Relaxed structures: BaSrTi2Sn4O12

Biaxial strain was applied to BaSrTi2Sn4O12 in the (001) plane. Positive strain is tensile. The atoms and the rest of the lattice relaxed, so that the only stress is the imposed one.

BaSrTi2Sn4O12 (I4mm), -2% biaxial strain in the (001) plane, relaxed in PBEsol (VASP):
{"group": "I4mm", "cell": {"a": 5.517, "c": 17.49}, "sites": [["Ba", "2a", 0, 0, 0.7689], ["O", "4b", 0, 0.5, 0.0179], ["O", "4b", 0, 0.5, 0.2453], ["O", "8c", 0.2473, 0.2473, 0.3719], ["O", "8c", 0.25, 0.25, 0.6293], ["Sn", "2a", 0, 0, 0.0437], ["Sn", "2a", 0, 0, 0.5423], ["Sn", "4b", 0, 0.5, 0.4041], ["Sr", "2a", 0, 0, 0.2785], ["Ti", "4b", 0, 0.5, 0.1437]]}

BaSrTi2Sn4O12 (I4mm), -1% biaxial strain in the (001) plane, relaxed in PBEsol (VASP):
{"group": "I4mm", "cell": {"a": 5.574, "c": 16.875}, "sites": [["Ba", "2a", 0, 0, 0.7669], ["O", "4b", 0, 0.5, 0.0182], ["O", "4b", 0, 0.5, 0.2496], ["O", "8c", 0.2465, 0.2465, 0.3724], ["O", "8c", 0.2493, 0.2493, 0.1315], ["Sn", "2a", 0, 0, 0.042], ["Sn", "2a", 0, 0, 0.5396], ["Sn", "4b", 0, 0.5, 0.3994], ["Sr", "2a", 0, 0, 0.2753], ["Ti", "4b", 0, 0.5, 0.1431]]}

BaSrTi2Sn4O12 (I4mm), +1% biaxial strain in the (001) plane, relaxed in PBEsol (VASP):
{"group": "I4mm", "cell": {"a": 5.686, "c": 16.156}, "sites": [["Ba", "2a", 0, 0, 0.7658], ["O", "4b", 0, 0.5, 0.0181], ["O", "4b", 0, 0.5, 0.2544], ["O", "8c", 0.245, 0.245, 0.3758], ["O", "8c", 0.2479, 0.2479, 0.1334], ["Sn", "2a", 0, 0, 0.04], ["Sn", "2a", 0, 0, 0.5331], ["Sn", "4b", 0, 0.5, 0.3928], ["Sr", "2a", 0, 0, 0.2727], ["Ti", "4b", 0, 0.5, 0.1405]]}

BaSrTi2Sn4O12 (I4mm), +2% biaxial strain in the (001) plane, relaxed in PBEsol (VASP):
{"group": "I4mm", "cell": {"a": 5.743, "c": 15.984}, "sites": [["Ba", "2a", 0, 0, 0.7657], ["O", "4b", 0, 0.5, 0.0179], ["O", "4b", 0, 0.5, 0.2551], ["O", "8c", 0.2443, 0.2443, 0.3771], ["O", "8c", 0.2473, 0.2473, 0.1336], ["Sn", "2a", 0, 0, 0.0405], ["Sn", "2a", 0, 0, 0.5307], ["Sn", "4b", 0, 0.5, 0.3914], ["Sr", "2a", 0, 0, 0.2726], ["Ti", "4b", 0, 0.5, 0.1395]]}

BaSrTi2Sn4O12 (I4mm), +2% biaxial strain in the (001) plane, other dimensions held, relaxed in PBEsol (VASP):
{"group": "I4mm", "cell": {"a": 5.743, "c": 16.406}, "sites": [["Ba", "2a", 0, 0, 0.7669], ["O", "4b", 0, 0.5, 0.0179], ["O", "4b", 0, 0.5, 0.2524], ["O", "8c", 0.2456, 0.2456, 0.3742], ["O", "8c", 0.2487, 0.2487, 0.1326], ["Sn", "2a", 0, 0, 0.0427], ["Sn", "2a", 0, 0, 0.5379], ["Sn", "4b", 0, 0.5, 0.3941], ["Sr", "2a", 0, 0, 0.2753], ["Ti", "4b", 0, 0.5, 0.1407]]}
